Trigonal Zr5S9Se from first principles

Zr5S9Se was derived from Sn5S9Se (P3m1; itself made from SnS2 by substitution) by replacing Sn by Zr.

PBE+D3(BJ): plane-wave DFT (VASP), gave the structure
HSE06@PBE: hybrid DFT (GPAW), at the PBE+D3(BJ) geometry
MACE-MPA-0+D3(BJ): machine-learned potential, relaxed for itself

Computing times, on virtual CPUs of a shared server
Method | k-points | One run
PBE+D3(BJ) (VASP) | 8×8×1 | not given
HSE06@PBE (GPAW) | 4×4×1 | 3.4 min on 4 CPUs
MACE-MPA-0+D3(BJ) | n/a | under 1 s on 1 CPU
One run is the wall time to compute the 15-atom cell from scratch, at fixed geometry with those k-points, plus any analysis of its bands, orbitals and charges, which differs between methods.

The formation energy's elemental references include the S8 molecule.

The crystal is trigonal (P3m1). Its primitive cell in POSCAR format:
Zr5S9Se
1.0
3.6448 0 0
-1.8224 3.1565 0
0 0 28.7474
S Se Zr
9 1 5
Direct
0.3333 0.6667 0.0517
0.6667 0.3333 0.149
0.3333 0.6667 0.2503
0.6667 0.3333 0.3476
0.3333 0.6667 0.4489
0.6667 0.3333 0.5461
0.6667 0.3333 0.7518
0.3333 0.6667 0.8531
0.6667 0.3333 0.9504
0.3333 0.6667 0.6536
0 0 0.0011
0 0 0.1997
0 0 0.3983
0 0 0.5957
0 0 0.8025

At 0 K, MACE-MPA-0+D3(BJ) finds no imaginary vibration in a supercell of 60 atoms.

Property | Method and value
Band gap (eV) | PBE+D3(BJ) gives 0.32, HSE06@PBE gives 1.20
Formation energy (eV/atom) | PBE+D3(BJ) gives −1.629, MACE-MPA-0+D3(BJ) gives −1.606
Volume per atom (Å³) | PBE+D3(BJ) gives 22.05, MACE-MPA-0+D3(BJ) gives 22.35
Bulk modulus (GPa) | MACE-MPA-0+D3(BJ) gives 45

In PBE+D3(BJ) the gap is indirect; the valence edge is mainly Se p and S p; the conduction edge is mainly Zr d.